Relaxed structures: PtPdSi2

Biaxial strain was applied to PtPdSi2 in the (001) plane. Positive strain is tensile. Indices refer to the conventional cell of the ordered crystal (Pmn21). The atoms and the rest of the lattice relaxed, so that the only stress is the imposed one.

PtPdSi2 (Pmn21), -1% biaxial strain in the (001) plane, relaxed in PBE (VASP):
{"group": "Pmn2_1", "cell": {"a": 3.544, "b": 5.563, "c": 6.114}, "sites": [["Pd", "2a", 0, 0.7519, 0.8079], ["Pt", "2a", 0, 0.2504, 0.692], ["Si", "2a", 0, 0.4315, 0.0778], ["Si", "2a", 0, 0.9251, 0.4224]]}

PtPdSi2 (Pmn21), -2% biaxial strain in the (001) plane, relaxed in PBE (VASP):
{"group": "Pmn2_1", "cell": {"a": 3.508, "b": 5.507, "c": 6.181}, "sites": [["Pd", "2a", 0, 0.7526, 0.8083], ["Pt", "2a", 0, 0.2512, 0.6915], ["Si", "2a", 0, 0.4307, 0.0758], ["Si", "2a", 0, 0.9244, 0.4245]]}

PtPdSi2 (Pmn21), -3% biaxial strain in the (001) plane, relaxed in PBE (VASP):
{"group": "Pmn2_1", "cell": {"a": 3.472, "b": 5.451, "c": 6.252}, "sites": [["Pd", "2a", 0, 0.7532, 0.8087], ["Pt", "2a", 0, 0.2519, 0.6909], ["Si", "2a", 0, 0.4299, 0.0738], ["Si", "2a", 0, 0.9237, 0.4266]]}

PtPdSi2 (Pmn21), -3% biaxial strain in the (001) plane, other dimensions held, relaxed in PBE (VASP):
{"group": "Pmn2_1", "cell": {"a": 3.472, "b": 5.451, "c": 6.049}, "sites": [["Pd", "2a", 0, 0.7555, 0.8103], ["Pt", "2a", 0, 0.2545, 0.6894], ["Si", "2a", 0, 0.4267, 0.0764], ["Si", "2a", 0, 0.922, 0.4239]]}
